Relaxed structures: Zn5S2Se2Te

Films of Zn5S2Se2Te with (100) faces were cut to different thicknesses. Each has the bulk's composition, and bare surfaces. Indices refer to the conventional cell of the ordered crystal (I-4m2). The in-plane lattice was held at the bulk's, and all atoms relaxed.

The (100) surface of Zn5S2Se2Te (I-4m2), 4.0 Å film, relaxed in PBE (VASP):
20
Lattice="4.0496 0 0 0 28.3805 0 0 0 15.0248" pbc="T T F"
Te 0 21.007 5.817
Se 0 4.267 6.134
Se 0 9.461 6.279
S 0 15.566 6.74
Zn 2.025 3.198 6.944
S 0 26.657 6.893
Zn 2.025 19.971 7.036
Zn 2.025 8.596 7.318
Zn 2.025 14.552 7.25
Zn 0 11.535 7.483
Zn 2.025 25.725 7.542
Zn 0 22.786 7.706
Zn 0 0.361 7.775
Zn 0 5.78 7.989
S 2.025 12.466 8.132
Zn 0 17.388 8.081
S 2.025 1.375 8.284
Se 2.025 23.651 8.745
Se 2.025 18.457 8.891
Te 2.025 6.817 9.208

The (100) surface of Zn5S2Se2Te (I-4m2), 6.1 Å film, relaxed in PBE (VASP):
30
Lattice="4.0496 0 0 0 28.3805 0 0 0 17.0495" pbc="T T F"
Te 0 21.32 6.162
Se 0 10.175 6.332
Se 0 3.989 6.354
S 0 15.444 6.487
S 0 26.99 6.476
Zn 2.025 2.82 6.947
Zn 2.025 8.968 6.857
Zn 2.025 19.941 6.899
Zn 2.025 25.951 6.917
Zn 2.025 14.416 6.951
S 2.025 1.116 8.525
Zn 0 5.216 8.525
Te 2.025 6.939 8.525
Zn 0 11.364 8.525
S 2.025 12.695 8.525
Zn 0 16.642 8.525
Se 2.025 18.129 8.525
Zn 0 22.597 8.525
Se 2.025 24.097 8.525
Zn 0 28.17 8.525
Zn 2.025 2.82 10.103
Zn 2.025 14.416 10.099
Zn 2.025 25.951 10.132
Zn 2.025 8.968 10.192
Zn 2.025 19.941 10.151
S 0 15.444 10.563
S 0 26.99 10.573
Se 0 3.989 10.695
Se 0 10.175 10.718
Te 0 21.32 10.887

The (100) surface of Zn5S2Se2Te (I-4m2), 8.1 Å film, relaxed in PBE (VASP):
40
Lattice="4.0496 0 0 0 28.3805 0 0 0 19.0743" pbc="T T F"
Te 0 21.266 6.108
Se 0 3.921 6.272
Se 0 10.252 6.264
S 0 15.425 6.523
S 0 27.035 6.481
Zn 2.025 9.07 6.851
Zn 2.025 2.843 7.038
Zn 2.025 19.977 7.024
Zn 2.025 26.029 7.003
Zn 2.025 14.442 7.092
Zn 0 5.351 8.257
Zn 0 22.7 8.326
Zn 0 11.417 8.432
Zn 0 16.735 8.444
Te 2.025 7.026 8.464
Zn 0 28.265 8.46
S 2.025 1.182 8.628
S 2.025 12.714 8.626
Se 2.025 18.187 8.65
Se 2.025 24.158 8.558
Se 0 3.997 10.424
S 0 15.372 10.447
S 0 26.904 10.448
Se 0 9.967 10.516
Zn 2.025 2.545 10.63
Zn 2.025 14.074 10.615
Te 0 21.216 10.61
Zn 2.025 25.607 10.642
Zn 2.025 8.51 10.748
Zn 2.025 19.541 10.817
Zn 0 0.252 11.983
Zn 0 17.033 12.037
Zn 0 5.787 12.05
Zn 0 11.839 12.072
Zn 0 23.26 12.223
S 2.025 1.235 12.551
S 2.025 12.845 12.593
Se 2.025 18.111 12.803
Se 2.025 24.443 12.81
Te 2.025 7.076 12.966
